Crystal record: Gd2NiAl3 (P63/mmc)

The starting structure is that of Lu2CoAl3 (P63/mmc), with Lu replaced by Gd, and Co replaced by Ni.

VASP relaxed the atoms and the lattice in PBE+U, with PBE PAW potentials (Al, Ni_pv, Gd), a 520 eV cutoff, Gaussian smearing of 0.1 eV, U = 6 eV on Gd f and 6×6×3 k-points along the computed cell's own vectors. The spins are collinear and spin–orbit coupling is left out, so no moment has an orbital part. An atom's moment is the part within a sphere round it, so the atoms' moments needn't add up to the cell's. In a test, a search of spin orders like the one below ended with antiparallel spins for three in four known antiferromagnets, and with parallel ones for seven in eight ferromagnets.

Computing times, on virtual CPUs of a shared Intel Xeon server
Method | k-points | Work | Runs | Total CPU time
PBE+U (VASP) | 6×6×3 | 1 cell of 12 atoms, relaxed | 4 | 2.8 h
A total includes any relaxation, mostly from another method's geometry, and further runs for band edges, spin states, other properties or references, whose cells and meshes can differ.

The PBE+U formation energy is against the pure elements, each relaxed by the same method, and has no fitted corrections. In a test on known compounds, such values lay typically 0.05 eV per atom from measured enthalpies, and over 0.18 in one case of ten. It doesn't show whether the crystal is stable against other compounds.

Property | Method and value
Net spin moment of the 12-atom cell | PBE+U gives 30.43 μB
Formation energy | PBE+U gives −0.499 eV/atom
Volume | PBE+U gives 19.35 Å³ per atom

In PBE+U the state given has parallel spins, and no gap or one of under 0.1 eV. Its spins started with sizes of 1.5 μB on Ni and 7 μB on Gd. The crystal was first relaxed from a start with the spin of Gd opposed to those of the 3d metals, and two other patterns of signs were then tried at that geometry. The first state is the one given. The nearest other had antiparallel spins that cancel, and lay 41 meV per atom of Gd above it. An order that wasn't tried may lie lower. The relaxation kept the symmetry of the atoms and their starting spins. Any distortions of under 0.02 Å were then averaged out.

The crystal is hexagonal (P63/mmc). Its 12-atom cell in JSON:
{"lattice_angstrom": [[5.5919, 0.0, 0.0], [-2.796, 4.8428, 0.0], [0.0, 0.0, 8.5745]], "species": ["Al", "Al", "Al", "Al", "Al", "Al", "Ni", "Ni", "Gd", "Gd", "Gd", "Gd"], "fractional": [[0.838, 0.676, 0.25], [0.162, 0.838, 0.75], [0.676, 0.838, 0.75], [0.324, 0.162, 0.25], [0.838, 0.162, 0.25], [0.162, 0.324, 0.75], [0.0, 0.0, 0.0], [0.0, 0.0, 0.5], [0.6667, 0.3333, 0.9381], [0.3333, 0.6667, 0.4381], [0.3333, 0.6667, 0.0619], [0.6667, 0.3333, 0.5619]]}

Spin moments in μB, in the same order of atoms:
PBE+U: −0.01 −0.01 −0.01 −0.01 −0.01 −0.01 0.11 0.11 7.04 7.04 7.04 7.04